Relaxed structures: Al3NP2

In Al3NP2, one N atom in 4 was replaced by C, O or Ge. All runs used one cell of 24 atoms, in which the atoms and the lattice relaxed.

C substituting for N in Al3NP2 (P3m1), 1 in 4, relaxed in r2SCAN (VASP):
{"group": "P3m1", "cell": {"a": 7.156, "c": 9.127}, "sites": [["Al", "1a", 0, 0, 0.2955], ["Al", "1b", "1/3", "2/3", 0.6559], ["Al", "1c", "2/3", "1/3", 0.0318], ["Al", "3d", 0.1636, 0.3271, 0.0311], ["Al", "3d", 0.3336, 0.1668, 0.6656], ["Al", "3d", 0.5014, 0.0028, 0.292], ["C", "1a", 0, 0, 0.0832], ["N", "3d", 0.5016, 0.0032, 0.0865], ["P", "1b", "1/3", "2/3", 0.3993], ["P", "1c", "2/3", "1/3", 0.7735], ["P", "3d", 0.1691, 0.3383, 0.769], ["P", "3d", 0.335, 0.1675, 0.4094]]}

C substituting for N in Al3NP2 (P3m1), 1 in 4, relaxed in PBE (VASP):
{"group": "P3m1", "cell": {"a": 7.199, "c": 9.186}, "sites": [["Al", "1a", 0, 0, 0.2954], ["Al", "1b", "1/3", "2/3", 0.6556], ["Al", "1c", "2/3", "1/3", 0.0319], ["Al", "3d", 0.1634, 0.3268, 0.0315], ["Al", "3d", 0.3334, 0.1667, 0.6657], ["Al", "3d", 0.5015, 0.003, 0.2919], ["C", "1a", 0, 0, 0.083], ["N", "3d", 0.5016, 0.0033, 0.0861], ["P", "1b", "1/3", "2/3", 0.3991], ["P", "1c", "2/3", "1/3", 0.7735], ["P", "3d", 0.1692, 0.3385, 0.7693], ["P", "3d", 0.3348, 0.1674, 0.4094]]}

O substituting for N in Al3NP2 (P3m1), 1 in 4, relaxed in r2SCAN (VASP):
24
Lattice="7.4739 0 0 -3.737 6.5673 0.0207 0 0.0289 8.7833" pbc="T T T"
Al 0.497 6.091 0.137
Al 3.211 6.091 0.137
Al 1.854 3.433 0.302
Al -1.883 3.77 0.318
N 5.591 0.554 0.804
N -0.022 4.397 0.784
N 3.73 4.397 0.784
O 1.854 1.861 1.034
Al 5.591 0.968 2.612
Al 1.854 1.372 2.706
Al -0.076 4.366 2.691
Al 3.784 4.366 2.691
P -1.883 5.651 3.43
P -0.124 2.204 3.583
P 3.832 2.204 3.583
P 1.854 5.38 3.564
Al -1.883 5.489 5.802
Al -0.039 2.225 5.936
Al 3.747 2.225 5.936
Al 1.854 5.46 5.882
P 1.854 3.301 6.749
P -3.728 6.583 6.719
P -0.038 6.583 6.719
P -1.883 3.356 6.792

O substituting for N in Al3NP2 (P3m1), 1 in 4, relaxed in PBE (VASP):
24
Lattice="7.526 0 0 -3.763 6.6031 0.0202 0 0.0283 8.8346" pbc="T T T"
Al 0.492 6.13 0.14
Al 3.242 6.13 0.14
Al 1.867 3.442 0.313
Al -1.896 3.758 0.34
N 5.63 0.566 0.798
N -0.005 4.417 0.785
N 3.739 4.417 0.785
O 1.867 1.844 1.027
Al 5.63 0.981 2.622
Al 1.867 1.379 2.722
Al -0.071 4.393 2.707
Al 3.805 4.393 2.707
P -1.896 5.68 3.446
P -0.125 2.218 3.602
P 3.859 2.218 3.602
P 1.867 5.419 3.585
Al -1.896 5.517 5.834
Al 1.867 5.495 5.917
Al -0.04 2.243 5.97
Al 3.774 2.243 5.97
P 1.867 3.323 6.792
P -1.896 3.375 6.835
P -3.752 6.62 6.755
P -0.04 6.62 6.755

Ge substituting for N in Al3NP2 (P3m1), 1 in 4, spin-polarized, relaxed in r2SCAN (VASP):
24
Lattice="7.405 0 0 -3.7025 6.6051 -0.0717 0 -0.1011 8.9719" pbc="T T T"
Al -1.86 4.13 0.093
Al 1.843 3.612 0.156
Al 0.243 6.429 0.178
Al 3.442 6.429 0.178
Ge 1.843 1.146 0.613
N -0.043 4.517 0.707
N 3.728 4.517 0.707
N 5.545 0.464 0.859
Al 5.545 0.873 2.644
Al -0.01 4.326 2.615
Al 3.695 4.326 2.615
Al 1.843 1.029 3.098
P 1.843 5.355 3.531
P -0.107 2.157 3.606
P 3.792 2.157 3.606
P -1.86 5.384 3.577
Al 1.843 5.415 5.838
Al -1.86 5.414 5.928
Al -0.027 2.132 6.006
Al 3.712 2.132 6.006
P 0.018 6.527 6.737
P 3.667 6.527 6.737
P 1.843 3.293 6.773
P -1.86 3.269 6.885

Ge substituting for N in Al3NP2 (P3m1), 1 in 4, spin-polarized, relaxed in PBE (VASP):
24
Lattice="7.4608 0 0 -3.7304 6.6472 -0.0797 0 -0.112 9.0268" pbc="T T T"
Al -1.874 4.179 0.082
Al 1.856 3.634 0.158
Al 0.248 6.464 0.177
Al 3.465 6.464 0.177
Ge 1.856 1.142 0.611
N -0.041 4.542 0.704
N 3.754 4.542 0.704
N 5.587 0.469 0.862
Al -0.009 4.348 2.625
Al 3.722 4.348 2.625
Al 5.587 0.872 2.661
Al 1.856 1.03 3.117
P 1.856 5.382 3.546
P -0.11 2.166 3.625
P 3.823 2.166 3.625
P -1.874 5.411 3.59
Al 1.856 5.443 5.869
Al -0.026 2.14 6.041
Al 3.739 2.14 6.041
Al -1.874 5.447 5.957
P 1.856 3.307 6.813
P 3.75 -0.083 6.853
P 7.424 -0.083 6.853
P -1.874 3.289 6.916
